Relaxed structures: HfTiN2

Films of HfTiN2 with (001) faces were cut to different thicknesses. Each has the bulk's composition, and bare surfaces. The in-plane lattice was held at the bulk's, and all atoms relaxed.

HfTiN2 (I41/amd), relaxed in LDA (SIESTA):
{"group": "I4_1/amd", "origin": 2, "cell": {"a": 4.35, "c": 8.671}, "sites": [["Hf", "4b", 0, 0.25, 0.375], ["N", "8e", 0, 0.25, 0.1223], ["Ti", "4a", 0, 0.25, 0.875]]}

The (001) surface of HfTiN2 (I41/amd), 4.4 Å film, relaxed in r2SCAN (VASP):
8
Lattice="4.3988 0 0 0 4.3988 0 0 0 15.2171" pbc="T T F"
N 2.199 0 6.437
Hf 0 0 6.513
N 0 2.199 6.575
Ti 2.199 2.199 6.668
Ti 2.199 0 8.549
N 0 0 8.642
Hf 0 2.199 8.705
N 2.199 2.199 8.78

The (001) surface of HfTiN2 (I41/amd), 4.4 Å film, relaxed in PBEsol (VASP):
8
Lattice="4.3738 0 0 0 4.3738 0 0 0 15.2171" pbc="T T F"
Hf 0 0 6.528
N 2.187 0 6.451
N 0 2.187 6.561
Ti 2.187 2.187 6.674
Ti 2.187 0 8.544
N 0 0 8.656
Hf 0 2.187 8.689
N 2.187 2.187 8.766

The (001) surface of HfTiN2 (I41/amd), 4.4 Å film, relaxed in LDA (SIESTA):
8
Lattice="4.3504 0 0 0 4.3504 0 0 0 15.2171" pbc="T T F"
Hf 0 0 6.549
N 2.175 0 6.459
N 0 2.175 6.548
Ti 2.175 2.175 6.675
Ti 2.175 0 8.542
N 0 0 8.669
Hf 0 2.175 8.668
N 2.175 2.175 8.758

The (001) surface of HfTiN2 (I41/amd), 6.5 Å film, relaxed in r2SCAN (VASP):
12
Lattice="4.3988 0 0 0 4.3988 0 0 0 17.3972" pbc="T T F"
N 2.199 0 6.45
N 0 2.199 6.429
Hf 0 0 6.564
Ti 2.199 2.199 6.695
N 0 0 8.651
Ti 2.199 0 8.699
Hf 0 2.199 8.699
N 2.199 2.199 8.746
Ti 0 0 10.702
Hf 2.199 2.199 10.833
N 2.199 0 10.947
N 0 2.199 10.968

The (001) surface of HfTiN2 (I41/amd), 6.5 Å film, relaxed in PBEsol (VASP):
12
Lattice="4.3738 0 0 0 4.3738 0 0 0 17.3972" pbc="T T F"
N 0 2.187 6.436
N 2.187 0 6.469
Hf 0 0 6.581
Ti 2.187 2.187 6.707
N 0 0 8.665
Ti 2.187 0 8.699
Hf 0 2.187 8.699
N 2.187 2.187 8.732
Ti 0 0 10.691
Hf 2.187 2.187 10.816
N 2.187 0 10.928
N 0 2.187 10.961

The (001) surface of HfTiN2 (I41/amd), 6.5 Å film, relaxed in LDA (SIESTA):
12
Lattice="4.3504 0 0 0 4.3504 0 0 0 17.3972" pbc="T T F"
N 2.175 0 6.488
N 0 2.175 6.452
Hf 0 0 6.594
Ti 2.175 2.175 6.712
N 0 0 8.669
Ti 2.175 0 8.699
Hf 0 2.175 8.699
N 2.175 2.175 8.728
Ti 0 0 10.685
Hf 2.175 2.175 10.803
N 2.175 0 10.91
N 0 2.175 10.945

The (001) surface of HfTiN2 (I41/amd), 8.7 Å film, relaxed in r2SCAN (VASP):
16
Lattice="4.3988 0 0 0 4.3988 0 0 0 19.5774" pbc="T T F"
N 2.199 0 6.437
Hf 0 0 6.544
N 0 2.199 6.478
Ti 2.199 2.199 6.676
N 0 0 8.61
Ti 2.199 0 8.729
Hf 0 2.199 8.745
N 2.199 2.199 8.656
Ti 0 0 10.848
Hf 2.199 2.199 10.833
N 0 2.199 10.921
N 2.199 0 10.968
Ti 0 2.199 12.902
Hf 2.199 0 13.033
N 0 0 13.14
N 2.199 2.199 13.099

The (001) surface of HfTiN2 (I41/amd), 8.7 Å film, relaxed in PBEsol (VASP):
16
Lattice="4.3738 0 0 0 4.3738 0 0 0 19.5774" pbc="T T F"
N 2.187 0 6.467
N 0 2.187 6.489
Hf 0 0 6.573
Ti 2.187 2.187 6.696
N 0 0 8.638
Ti 2.187 0 8.734
Hf 0 2.187 8.748
N 2.187 2.187 8.661
Ti 0 0 10.843
Hf 2.187 2.187 10.829
N 2.187 0 10.94
N 0 2.187 10.917
Ti 0 2.187 12.882
Hf 2.187 0 13.004
N 0 0 13.11
N 2.187 2.187 13.088

The (001) surface of HfTiN2 (I41/amd), 8.7 Å film, relaxed in LDA (SIESTA):
16
Lattice="4.3504 0 0 0 4.3504 0 0 0 19.5774" pbc="T T F"
N 2.175 0 6.494
N 0 2.175 6.507
Hf 0 0 6.591
Ti 2.175 2.175 6.705
N 0 0 8.65
Ti 2.175 0 8.74
N 2.175 2.175 8.664
Hf 0 2.175 8.752
Ti 0 0 10.838
Hf 2.175 2.175 10.825
N 2.175 0 10.927
N 0 2.175 10.913
Ti 0 2.175 12.873
Hf 2.175 0 12.986
N 0 0 13.083
N 2.175 2.175 13.07
